Magnetic moments of Tb3MnBi5 (P63/mcm)

The starting structure is that of Sm3TiSb5 (P63/mcm), with Sm replaced by Tb, Ti replaced by Mn, and Sb replaced by Bi.

VASP relaxed the atoms and the lattice in PBE, with PBE PAW potentials (Mn_pv, Tb_3, Bi), a 520 eV cutoff, Gaussian smearing of 0.1 eV and 3×3×4 k-points along the computed cell's own vectors. The spins are collinear and spin–orbit coupling is left out, so no moment has an orbital part. An atom's moment is the part within a sphere round it, so the atoms' moments needn't add up to the cell's. In a test, such moments on V to Ni lay typically 0.2 to 0.4 μB from measured ordered moments. In a test, a search of spin orders like the one below ended with antiparallel spins for three in four known antiferromagnets, and with parallel ones for seven in eight ferromagnets.

Computing times, on virtual CPUs of a shared server
Method | k-points | Work | Runs | Total CPU time
PBE (VASP) | 3×3×4 | 1 cell of 18 atoms, relaxed | 3 | 56 min
A total includes any relaxation, mostly from another method's geometry, and further runs for band edges, spin states, other properties or references, whose cells and meshes can differ.

The 4f electrons of Tb are frozen in the core, as in Tb³⁺, so no computed moment includes theirs. By Hund's rules the free ion has 9 μB, from spin and orbit together, and a crystal's field can lower that. The PBE formation energy is against the pure elements, each relaxed by the same method, and has no fitted corrections. In a test on known compounds, such values lay typically 0.05 eV per atom from measured enthalpies, and over 0.18 in one case of ten. It doesn't show whether the crystal is stable against other compounds.

The crystal is hexagonal (P63/mcm). Its 18-atom cell in fractional coordinates:
a, b, c = 9.451, 9.451, 6.494 Å; α, β, γ = 90°, 90°, 120°
Mn 0 0 0
Mn 0 0 0.5
Tb 0 0.3821 0.25
Tb 0 0.6179 0.75
Tb 0.6179 0.6179 0.25
Tb 0.3821 0.3821 0.75
Tb 0.3821 0 0.25
Tb 0.6179 0 0.75
Bi 0 0.7435 0.25
Bi 0 0.2565 0.75
Bi 0.2565 0.2565 0.25
Bi 0.7435 0.7435 0.75
Bi 0.7435 0 0.25
Bi 0.2565 0 0.75
Bi 0.6667 0.3333 0
Bi 0.3333 0.6667 0
Bi 0.3333 0.6667 0.5
Bi 0.6667 0.3333 0.5

Spin moments in μB, without the 4f electrons of Tb, in the same order of atoms:
PBE: 3.59 3.59 0.01 0.01 0.01 0.01 0.01 0.01 −0.09 −0.09 −0.09 −0.09 −0.09 −0.09 −0.06 −0.06 −0.06 −0.06

Net spin moment of the 18-atom cell, without the 4f electrons of Tb: PBE gives 6.71 μB
Formation energy: PBE gives −0.461 eV/atom
Volume: PBE gives 27.91 Å³ per atom

In PBE the state given has parallel spins, and no gap or one of under 0.1 eV. Its spins started with sizes of 4 μB on Mn. The crystal was first relaxed from a start with parallel spins, and one other pattern of signs was then tried at that geometry. The first state is the one given. The other had antiparallel spins that cancel, and lay 44 meV per atom of Mn above it. An order that wasn't tried may lie lower. The relaxation kept the symmetry of the atoms and their starting spins. Any distortions of under 0.02 Å were then averaged out.